K4TiCO6 (C2)

The starting structure is that of Li2CO3 (C2/c), with half of the C replaced by Ti and Li replaced by K in one ordered arrangement.

Method
The geometry is from PBEsol (420 eV cutoff) under symmetry constraints. Single-point runs followed with the hybrid B3LYP. Values from r2SCAN follow a separate relaxation.

Computing times, on virtual CPUs of a shared Intel Xeon (Granite Rapids) server
Method | k-points | One run
PBEsol | 5×5×5 | 2 min on 1 CPU
r2SCAN | 5×5×5 | 72 s on 1 CPU
B3LYP | 3×3×3 | 4.7 min on 1 CPU
One run is the wall time to compute the 12-atom cell from scratch, at fixed geometry with those k-points, plus any analysis of its bands, orbitals and charges, which differs between methods.

A machine-learned potential finds that this structure, once disturbed, distorts and gains at least 50 meV per atom. The formation energy's elemental references include diamond-cubic C.

Structure
The crystal is monoclinic (C2). Its primitive cell in POSCAR format:
K4TiCO6
1.0
5.9965 -2.9626 -0.1347
5.9965 2.9626 -0.1347
-3.7175 0 5.599
C O K Ti
1 6 4 1
Direct
0.0381 0.9619 0.5
0.6774 0.3226 0
0.2569 0.7431 0.5
0.2882 0.0272 0.1517
0.9728 0.7118 0.8483
0.9162 0.0648 0.6556
0.9352 0.0838 0.3444
0.6436 0.6884 0.4102
0.3116 0.3564 0.5898
0.3311 0.3499 0.0896
0.6501 0.6689 0.9104
0.9788 0.0212 0

K has 4 O at 2.56 to 2.72 Å; Ti has 5 O at 1.79 to 2.27 Å; C has 3 O at 1.30 Å.

Properties
Property | Method and value
Band gap (eV) | PBEsol gives 3.71, B3LYP gives 5.61, r2SCAN gives 4.27
Formation energy (eV/atom) | PBEsol gives −2.021, r2SCAN gives −2.144
Volume per atom (Å³) | PBEsol gives 16.33, r2SCAN gives 16.50
Harmonic-mean electron mass (m_e) | PBEsol gives 0.618, r2SCAN gives 0.632

In PBEsol the gap is nearly direct; the valence edge is mainly O p; the conduction edge is mainly K s and O s.

Stability
The machine-learned potential CHGNet 0.3.0 relaxes the crystal into a higher symmetry, or very nearly so.